Computed properties of Ru3Ni2Cu (P4mm)

This crystal was built from Co3Ni2Cu (P4mm; itself made from Ni by substitution) by replacing Co by Ru.

How was it computed?
Structure relaxed by PBEsol in the program VASP. Relaxed separately: the machine-learned potential PET-OMat-S and BEEF-vdW (VASP).

Computing times, on virtual CPUs of a shared Intel Xeon server
Method | k-points | One run
PBEsol (VASP) | 16×16×4 | not given
BEEF-vdW (VASP) | 16×16×4 | not given
r2SCAN (Quantum ESPRESSO) | 16×16×4 | 12 min on 16 CPUs
PET-OMat-S | n/a | under 1 s on 1 CPU
PBEsol+DMFT (w2dynamics) | 18×18×4 | not given
One run is the wall time to compute the 6-atom cell from scratch, at fixed geometry with those k-points, plus any analysis of its bands, orbitals and charges, which differs between methods. DMFT's k-points and times are for primitive cells, which can have fewer atoms, and one run covers its bands and all the iterations of its loop.

The properties listed below are for a state with no moment on Ni. BEEF-vdW is a GGA with nonlocal correlation for dispersion forces, fitted with surface chemistry in mind. The density of states is a broadened average over interpolated bands, and can be 20% or more from the value at the Fermi level itself.

Where are the atoms?
Tetragonal, P4mm (No. 99), with a = 2.616 Å, c = 10.682 Å
Ru 1b (1/2, 1/2, 0.1532), 1b (1/2, 1/2, 0.5064), 1a (0, 0, 0.6746)
Ni 1a (0, 0, 0.9957), 1b (1/2, 1/2, 0.8417)
Cu 1a (0, 0, 0.3283)

What does the calculation predict?
Property | PBEsol | PET-OMat-S | BEEF-vdW
Formation energy (eV/atom) | 0.186 | 0.183 | 0.177
Volume per atom (Å³) | 12.18 | 12.61 | 12.85
Bulk modulus (GPa) | n/a | 218 | n/a
Density of states at E_F (states/eV per atom) | 1.21 | n/a | 1.33

It has no band gap in PBEsol, and the states at the Fermi level are mainly Ru d and Ni d. Dynamical mean-field theory (PBEsol+DMFT in w2dynamics; U = 9.4 eV and J = 0.98 eV on Cu d; U = 8.5 eV and J = 0.93 eV on Ni d; U = 4.7 eV and J = 0.62 eV on Ru d) describes the paramagnet at 600 K. Such results depend on U and J. The paramagnet is a Fermi liquid. It has a mass enhancement of 1.4 and no large unscreened d moment.

What is known of its stability?
At 0 K, PET-OMat-S finds no imaginary vibration at the zone centre. In PBEsol it is unstable against its elements.